Relaxed structures: Gd2O3

Shear strain was applied to Gd2O3 between [1-100] and [0001]. The strain is the decrease of the right angle between them, in hundredths of a radian. Only the atoms relaxed in the strained cells.

Gd2O3 (P-3m1), +1.12% shear strain between [1-100] and [0001], spin-polarized, relaxed in PBEsol:
{"group": "C2/m", "cell": {"a": 6.413, "b": 3.702, "c": 5.835, "beta": 90.64}, "sites": [["Gd", "4i", 0.1654, 0.5, 0.2475], ["O", "2a", 0, 0, 0], ["O", "4i", 0.1668, 0.5, 0.6456]]}

Gd2O3 (P-3m1), +1.12% shear strain between [1-100] and [0001], spin-polarized, relaxed in r2SCAN:
{"group": "C2/m", "cell": {"a": 6.454, "b": 3.726, "c": 5.903, "beta": 90.64}, "sites": [["Gd", "4i", 0.1654, 0.5, 0.2481], ["O", "2a", 0, 0, 0], ["O", "4i", 0.1668, 0.5, 0.6457]]}

Gd2O3 (P-3m1), +1.12% shear strain between [1-100] and [0001], spin-polarized, relaxed in HSE06:
{"group": "C2/m", "cell": {"a": 6.449, "b": 3.723, "c": 5.921, "beta": 90.64}, "sites": [["Gd", "4i", 0.1653, 0.5, 0.2491], ["O", "2a", 0, 0, 0], ["O", "4i", 0.1669, 0.5, 0.6455]]}

Gd2O3 (P-3m1), +2.25% shear strain between [1-100] and [0001], spin-polarized, relaxed in PBEsol:
{"group": "C2/m", "cell": {"a": 6.413, "b": 3.702, "c": 5.835, "beta": 91.29}, "sites": [["Gd", "4i", 0.1642, 0.5, 0.2476], ["O", "2a", 0, 0, 0], ["O", "4i", 0.167, 0.5, 0.6455]]}

Gd2O3 (P-3m1), +2.25% shear strain between [1-100] and [0001], spin-polarized, relaxed in r2SCAN:
{"group": "C2/m", "cell": {"a": 6.455, "b": 3.726, "c": 5.903, "beta": 91.29}, "sites": [["Gd", "4i", 0.1641, 0.5, 0.2482], ["O", "2a", 0, 0, 0], ["O", "4i", 0.167, 0.5, 0.6456]]}

Gd2O3 (P-3m1), +2.25% shear strain between [1-100] and [0001], spin-polarized, relaxed in HSE06:
{"group": "C2/m", "cell": {"a": 6.45, "b": 3.723, "c": 5.921, "beta": 91.29}, "sites": [["Gd", "4i", 0.164, 0.5, 0.2491], ["O", "2a", 0, 0, 0], ["O", "4i", 0.1671, 0.5, 0.6455]]}

Gd2O3 (P-3m1), +3.38% shear strain between [1-100] and [0001], spin-polarized, relaxed in PBEsol:
{"group": "C2/m", "cell": {"a": 6.413, "b": 3.702, "c": 5.835, "beta": 91.94}, "sites": [["Gd", "4i", 0.163, 0.5, 0.2477], ["O", "2a", 0, 0, 0], ["O", "4i", 0.1671, 0.5, 0.6455]]}

Gd2O3 (P-3m1), +3.38% shear strain between [1-100] and [0001], spin-polarized, relaxed in r2SCAN:
{"group": "C2/m", "cell": {"a": 6.455, "b": 3.726, "c": 5.903, "beta": 91.94}, "sites": [["Gd", "4i", 0.1629, 0.5, 0.2483], ["O", "2a", 0, 0, 0], ["O", "4i", 0.1671, 0.5, 0.6456]]}

Gd2O3 (P-3m1), +3.38% shear strain between [1-100] and [0001], spin-polarized, relaxed in HSE06:
{"group": "C2/m", "cell": {"a": 6.45, "b": 3.723, "c": 5.922, "beta": 91.94}, "sites": [["Gd", "4i", 0.1627, 0.5, 0.2492], ["O", "2a", 0, 0, 0], ["O", "4i", 0.1673, 0.5, 0.6454]]}
